Relaxed structures: WSSe

Biaxial strain was applied to WSSe in the (0001) plane. Positive strain is tensile. The atoms and the rest of the lattice relaxed, so that the only stress is the imposed one.

WSSe (P-6m2), +0.8% biaxial strain in the (0001) plane, relaxed in PBE+D3(BJ) (GPAW):
{"group": "P-6m2", "cell": {"a": 3.239, "c": 24.832}, "sites": [["S", "2g", 0, 0, 0.1874], ["S", "2h", "1/3", "2/3", 0.4377], ["Se", "2g", 0, 0, 0.318], ["Se", "2h", "1/3", "2/3", 0.0684], ["W", "1a", 0, 0, 0], ["W", "1b", 0, 0, 0.5], ["W", "2h", "1/3", "2/3", 0.2492]]}

WSSe (P-6m2), +1.6% biaxial strain in the (0001) plane, relaxed in PBE+D3(BJ) (GPAW):
{"group": "P-6m2", "cell": {"a": 3.264, "c": 24.755}, "sites": [["S", "2g", 0, 0, 0.1876], ["S", "2h", "1/3", "2/3", 0.4379], ["Se", "2g", 0, 0, 0.3178], ["Se", "2h", "1/3", "2/3", 0.0682], ["W", "1a", 0, 0, 0], ["W", "1b", 0, 0, 0.5], ["W", "2h", "1/3", "2/3", 0.2492]]}

WSSe (P-6m2), +2.4% biaxial strain in the (0001) plane, relaxed in PBE+D3(BJ) (GPAW):
{"group": "P-6m2", "cell": {"a": 3.29, "c": 24.679}, "sites": [["S", "2g", 0, 0, 0.1877], ["S", "2h", "1/3", "2/3", 0.4381], ["Se", "2g", 0, 0, 0.3176], ["Se", "2h", "1/3", "2/3", 0.068], ["W", "1a", 0, 0, 0], ["W", "1b", 0, 0, 0.5], ["W", "2h", "1/3", "2/3", 0.2491]]}

WSSe (P-6m2), +2.4% biaxial strain in the (0001) plane, other dimensions held, relaxed in PBE+D3(BJ) (GPAW):
{"group": "P-6m2", "cell": {"a": 3.29, "c": 24.9}, "sites": [["S", "2g", 0, 0, 0.1881], ["S", "2h", "1/3", "2/3", 0.4386], ["Se", "2g", 0, 0, 0.317], ["Se", "2h", "1/3", "2/3", 0.0675], ["W", "1a", 0, 0, 0], ["W", "1b", 0, 0, 0.5], ["W", "2h", "1/3", "2/3", 0.249]]}
